Relaxed structures: NiGe

The outermost plane of Ni on both faces of a (010) film of NiGe was replaced by Co, Pd or Pt. The film has 12 atoms in its cell. They relaxed, at the in-plane lattice that an earlier step gave it.

A (010) film of NiGe, about 10 Å thick, relaxed in PBE (VASP):
12
Lattice="4.8613 0 0 0 3.2837 0 0 0 21.4152" pbc="T T F"
Ge 0.724 1.642 6.506
Ni 3.106 1.642 6.793
Ni 1.622 0 8.2
Ge 4.045 0 8.182
Ge 0.812 1.642 9.87
Ni 3.2 1.642 9.881
Ni 1.661 0 11.534
Ge 4.049 0 11.545
Ge 0.816 1.642 13.233
Ni 3.239 1.642 13.215
Ni 1.755 0 14.622
Ge 4.137 0 14.909

A (010) film of NiGe, about 10 Å thick, with Co for the outermost Ni, spin-polarized, relaxed in PBE (VASP):
12
Lattice="4.8613 0 0 0 3.2837 0 0 0 21.3903" pbc="T T F"
Ge 0.732 1.642 6.523
Co 3.115 1.642 6.811
Ni 1.625 0 8.215
Ge 4.056 0 8.166
Ge 0.809 1.642 9.864
Ni 3.2 1.642 9.856
Ni 1.661 0 11.534
Ge 4.052 0 11.526
Ge 0.805 1.642 13.224
Ni 3.236 1.642 13.175
Co 1.746 0 14.58
Ge 4.129 0 14.867

A (010) film of NiGe, about 10 Å thick, with Pd for the outermost Ni, relaxed in PBE (VASP):
12
Lattice="4.8613 0 0 0 3.2837 0 0 0 21.3903" pbc="T T F"
Ge 0.712 1.642 6.388
Pd 3.115 1.642 6.481
Ni 1.602 0 8.158
Ge 4.027 0 8.185
Ge 0.81 1.642 9.828
Ni 3.196 1.642 9.883
Ni 1.666 0 11.507
Ge 4.052 0 11.562
Ge 0.834 1.642 13.205
Ni 3.259 1.642 13.232
Pd 1.746 0 14.91
Ge 4.149 0 15.002

A (010) film of NiGe, about 10 Å thick, with Pt for the outermost Ni, relaxed in PBE (VASP):
12
Lattice="4.8613 0 0 0 3.2837 0 0 0 21.3903" pbc="T T F"
Ge 0.698 1.642 6.291
Pt 3.11 1.642 6.515
Ni 1.575 0 8.142
Ge 4.028 0 8.195
Ge 0.81 1.642 9.823
Ni 3.194 1.642 9.894
Ni 1.668 0 11.496
Ge 4.051 0 11.567
Ge 0.833 1.642 13.195
Ni 3.286 1.642 13.248
Pt 1.752 0 14.875
Ge 4.163 0 15.099
